Relaxed structures: In3Al2Ga2P2As5

In In3Al2Ga2P2As5, every P atom was replaced by N or Sb. Each began in the structure of In3Al2Ga2P2As5, and the atoms and the lattice relaxed within its symmetry.

In3Al2Ga2P2As5 (Cm), relaxed in r2SCAN:
{"group": "Cm", "cell": {"a": 17.891, "b": 4.099, "c": 10.037, "beta": 112.07}, "sites": [["Al", "2a", 0.002, 0, 0.9944], ["Al", "2a", 0.2153, 0.5, 0.1496], ["As", "2a", 0.0735, 0.5, 0.4576], ["As", "2a", 0.1429, 0, 0.1757], ["As", "2a", 0.2242, 0.5, 0.9102], ["As", "2a", 0.2763, 0, 0.6104], ["As", "2a", 0.4311, 0, 0.0202], ["Ga", "2a", 0.1406, 0, 0.4213], ["Ga", "2a", 0.2875, 0, 0.8615], ["In", "2a", 0.0754, 0.5, 0.7207], ["In", "2a", 0.3568, 0.5, 0.5759], ["In", "2a", 0.4229, 0, 0.2764], ["P", "2a", 0.0017, 0, 0.7588], ["P", "2a", 0.3497, 0.5, 0.3173]]}

In3Al2Ga2N2As5 (Cm), relaxed in PBEsol:
{"group": "Cm", "cell": {"a": 16.804, "b": 3.925, "c": 9.517, "beta": 111.87}, "sites": [["Al", "2a", 0.0007, 0, 0.9583], ["Al", "2a", 0.2381, 0.5, 0.1863], ["As", "2a", 0.065, 0.5, 0.4723], ["As", "2a", 0.1468, 0, 0.1704], ["As", "2a", 0.2231, 0.5, 0.9181], ["As", "2a", 0.2804, 0, 0.594], ["As", "2a", 0.4337, 0, 0.02], ["Ga", "2a", 0.1327, 0, 0.4144], ["Ga", "2a", 0.2856, 0, 0.8497], ["In", "2a", 0.0616, 0.5, 0.7436], ["In", "2a", 0.3728, 0.5, 0.5654], ["In", "2a", 0.4086, 0, 0.2786], ["N", "2a", 0.3531, 0.5, 0.3203], ["N", "2a", 0.4978, 0.5, 0.7587]]}

In3Al2Ga2N2As5 (Cm), relaxed in r2SCAN+D3(BJ)-ATM:
{"group": "Cm", "cell": {"a": 16.782, "b": 3.919, "c": 9.506, "beta": 111.85}, "sites": [["Al", "2a", 0.0011, 0, 0.9596], ["Al", "2a", 0.2374, 0.5, 0.1846], ["As", "2a", 0.0646, 0.5, 0.4716], ["As", "2a", 0.147, 0, 0.1719], ["As", "2a", 0.2232, 0.5, 0.9173], ["As", "2a", 0.2807, 0, 0.5949], ["As", "2a", 0.4338, 0, 0.0194], ["Ga", "2a", 0.1331, 0, 0.4158], ["Ga", "2a", 0.286, 0, 0.8502], ["In", "2a", 0.0618, 0.5, 0.7432], ["In", "2a", 0.3729, 0.5, 0.5652], ["In", "2a", 0.4083, 0, 0.2772], ["N", "2a", 0.3521, 0.5, 0.3188], ["N", "2a", 0.4981, 0.5, 0.7603]]}

In3Al2Ga2Sb2As5 (Cm), relaxed in PBEsol:
{"group": "Cm", "cell": {"a": 18.407, "b": 4.215, "c": 10.345, "beta": 112.1}, "sites": [["Al", "2a", 0.0014, 0, 0.0123], ["Al", "2a", 0.2018, 0.5, 0.1293], ["As", "2a", 0.0796, 0.5, 0.4479], ["As", "2a", 0.1403, 0, 0.1764], ["As", "2a", 0.2242, 0.5, 0.9068], ["As", "2a", 0.2735, 0, 0.6206], ["As", "2a", 0.43, 0, 0.0215], ["Ga", "2a", 0.1452, 0, 0.4219], ["Ga", "2a", 0.2878, 0, 0.8694], ["In", "2a", 0.0848, 0.5, 0.7045], ["In", "2a", 0.3484, 0.5, 0.5858], ["In", "2a", 0.4316, 0, 0.2767], ["Sb", "2a", 0.0051, 0, 0.7605], ["Sb", "2a", 0.3461, 0.5, 0.3165]]}

In3Al2Ga2Sb2As5 (Cm), relaxed in r2SCAN+D3(BJ)-ATM:
{"group": "Cm", "cell": {"a": 18.39, "b": 4.209, "c": 10.334, "beta": 112.09}, "sites": [["Al", "2a", 0.0012, 0, 0.0115], ["Al", "2a", 0.2021, 0.5, 0.1298], ["As", "2a", 0.0798, 0.5, 0.448], ["As", "2a", 0.14, 0, 0.1755], ["As", "2a", 0.2244, 0.5, 0.9075], ["As", "2a", 0.2732, 0, 0.6207], ["As", "2a", 0.4302, 0, 0.0217], ["Ga", "2a", 0.1452, 0, 0.4214], ["Ga", "2a", 0.288, 0, 0.8697], ["In", "2a", 0.085, 0.5, 0.7048], ["In", "2a", 0.3482, 0.5, 0.5858], ["In", "2a", 0.4317, 0, 0.277], ["Sb", "2a", 0.0049, 0, 0.7601], ["Sb", "2a", 0.3461, 0.5, 0.3166]]}
